Relaxed structures: In2GaAl4P7

One point defect at a time was put into In2GaAl4P7: Ga-on-Al antisite (site 3 of 4); Al vacancy (site 4 of 4); In vacancy (site 1 of 2). The perfect cell has 28 atoms. Its lattice was held, and the atoms relaxed.

In2GaAl4P7 (Cm), relaxed in PBEsol:
{"group": "Cm", "cell": {"a": 17.162, "b": 3.942, "c": 9.665, "beta": 111.86}, "sites": [["Al", "2a", 0.0681, 0.5, 0.7065], ["Al", "2a", 0.1457, 0, 0.4374], ["Al", "2a", 0.2817, 0, 0.8488], ["Al", "2a", 0.4332, 0, 0.2943], ["Ga", "2a", 0.3563, 0.5, 0.5704], ["In", "2a", 0.2186, 0.5, 0.1436], ["In", "2a", 0.4954, 0.5, 0.0002], ["P", "2a", 0.0042, 0, 0.2683], ["P", "2a", 0.0714, 0.5, 0.9516], ["P", "2a", 0.1395, 0, 0.6788], ["P", "2a", 0.2146, 0.5, 0.4031], ["P", "2a", 0.2984, 0, 0.1034], ["P", "2a", 0.3473, 0.5, 0.8083], ["P", "2a", 0.4256, 0, 0.5353]]}

A neutral Ga-on-Al antisite (site 3 of 4) in In2GaAl4P7 (Cm), 28-atom cell, relaxed in PBEsol:
28
Lattice="0 -7.8849 0 8.5812 -1.9712 0.0068 -3.606 -3.9425 8.9669" pbc="T T T"
In 0.078 -7.885 0
In 0.081 -3.943 0.002
P 7.181 -7.884 0.443
P 7.181 -3.943 0.441
Al 3.204 -5.916 1.358
Al 3.205 -1.969 1.358
P 1.93 -7.885 1.72
P 1.935 -3.942 1.723
Ga 6.357 -7.885 2.64
Al 6.355 -3.943 2.638
P 5.031 -9.853 2.885
P 5.031 -5.917 2.885
Ga 0.915 -7.884 3.852
Ga 0.915 -3.944 3.853
P -0.4 -9.856 4.167
P -0.403 -5.914 4.167
Al 4.05 -9.854 5.047
Al 4.052 -5.916 5.048
P 2.743 -7.884 5.356
P 2.746 -3.944 5.355
Al -1.399 -9.856 6.328
Al -1.401 -5.914 6.329
P 5.869 -9.857 6.569
P 5.87 -5.913 6.569
In 1.743 -11.827 7.685
In 1.743 -7.885 7.684
P 0.226 -9.856 8.042
P 0.227 -5.914 8.041

A neutral Ga-on-Al antisite (site 3 of 4) in In2GaAl4P7 (Cm), 28-atom cell, relaxed in r2SCAN:
28
Lattice="0 -7.9015 0 8.6075 -1.9754 0.0033 -3.6208 -3.9507 8.9934" pbc="T T T"
In 0.076 -7.901 0.001
In 0.079 -3.951 0.002
P 7.2 -7.901 0.444
P 7.2 -3.951 0.443
Al 3.211 -5.928 1.36
Al 3.212 -1.973 1.359
P 1.937 -7.902 1.724
P 1.941 -3.951 1.727
Ga 6.372 -7.901 2.644
Al 6.372 -3.951 2.64
P 5.041 -9.877 2.891
P 5.041 -5.926 2.891
Ga 0.919 -7.901 3.862
Ga 0.919 -3.951 3.863
P -0.407 -9.877 4.18
P -0.408 -5.926 4.181
Al 4.066 -9.875 5.06
Al 4.067 -5.928 5.06
P 2.756 -7.901 5.367
P 2.758 -3.952 5.367
Al -1.405 -9.877 6.347
Al -1.407 -5.926 6.348
P 5.887 -9.877 6.583
P 5.887 -5.926 6.583
In 1.745 -11.852 7.704
In 1.745 -7.902 7.702
P 0.221 -9.877 8.065
P 0.221 -5.926 8.064

A neutral Al vacancy (site 4 of 4) in In2GaAl4P7 (Cm), 28-atom cell, relaxed in PBEsol:
27
Lattice="0 -7.8849 0 8.5812 -1.9712 0.0068 -3.606 -3.9425 8.9669" pbc="T T T"
In 0.115 -7.88 0.023
In 0.155 -3.957 0.017
P 7.177 -7.87 0.424
P 7.191 -3.964 0.449
Al 3.225 -1.965 1.336
P 2.063 -7.809 1.653
P 2.07 -3.999 1.667
Al 6.309 -7.837 2.623
Al 6.299 -3.99 2.646
P 5.048 -9.851 2.879
P 4.906 -5.917 2.892
Ga 0.953 -7.869 3.767
Ga 0.973 -3.956 3.78
P -0.372 -9.867 4.134
P -0.387 -5.9 4.122
Al 4.046 -9.855 5.04
Al 4.009 -5.915 5.077
P 2.705 -7.905 5.383
P 2.719 -3.922 5.383
Al -1.387 -5.914 6.299
Al -1.343 -9.854 6.352
P 5.883 -9.859 6.55
P 5.883 -5.907 6.558
In 1.665 -11.73 7.72
In 1.668 -7.991 7.738
P 0.252 -5.917 8.016
P 0.033 -9.865 8.297

A neutral In vacancy (site 1 of 2) in In2GaAl4P7 (Cm), 28-atom cell, spin-polarized, relaxed in PBEsol:
27
Lattice="0 -7.8849 0 8.5812 -1.9712 0.0068 -3.606 -3.9425 8.9669" pbc="T T T"
In 8.545 -9.862 0.037
P 7.415 -7.579 0.402
P 7.417 -4.256 0.413
Al 3.114 -5.898 1.332
Al 3.135 -1.988 1.33
P 1.881 -7.89 1.72
P 1.793 -3.937 1.699
Al 6.36 -7.851 2.524
Al 6.377 -3.978 2.54
P 5.044 -9.868 2.812
P 4.981 -5.903 2.857
Ga 0.886 -7.886 3.872
Ga 0.854 -3.94 3.868
P -0.46 -9.845 4.186
P -0.465 -5.923 4.177
Al 4.085 -9.847 5.035
Al 4.048 -5.92 5.047
P 2.744 -3.932 5.338
P 2.736 -7.892 5.36
Al -1.457 -9.828 6.378
Al -1.418 -5.938 6.393
P 5.816 -9.846 6.649
P 5.854 -5.92 6.605
In 1.855 -11.785 7.756
In 1.863 -7.928 7.768
P 0.239 -9.856 8.041
P 0.321 -5.916 8.051

A neutral In vacancy (site 1 of 2) in In2GaAl4P7 (Cm), 28-atom cell, spin-polarized, relaxed in r2SCAN (doubtful):
27
Lattice="0 -7.9015 0 8.6075 -1.9754 0.0033 -3.6208 -3.9507 8.9934" pbc="T T T"
In 8.591 -9.88 0.037
P 7.361 -7.66 0.423
P 7.356 -4.195 0.427
Al 3.16 -5.942 1.348
Al 3.177 -1.96 1.337
P 1.892 -7.907 1.727
P 1.931 -3.946 1.793
Al 6.375 -7.869 2.557
Al 6.379 -3.982 2.562
P 5.053 -9.88 2.834
P 5.004 -5.922 2.884
Ga 0.896 -7.903 3.882
Ga 0.855 -3.948 3.896
P -0.456 -9.868 4.19
P -0.455 -5.935 4.186
Al 4.036 -9.87 5.014
Al 4.052 -5.931 5.06
P 2.735 -7.902 5.379
P 2.74 -3.948 5.366
Al -1.429 -9.902 6.38
Al -1.399 -5.901 6.39
P 5.909 -9.871 6.469
P 5.856 -5.933 6.618
In 1.826 -11.814 7.781
In 1.827 -7.94 7.782
P 0.216 -9.876 8.07
P 0.287 -5.927 8.073
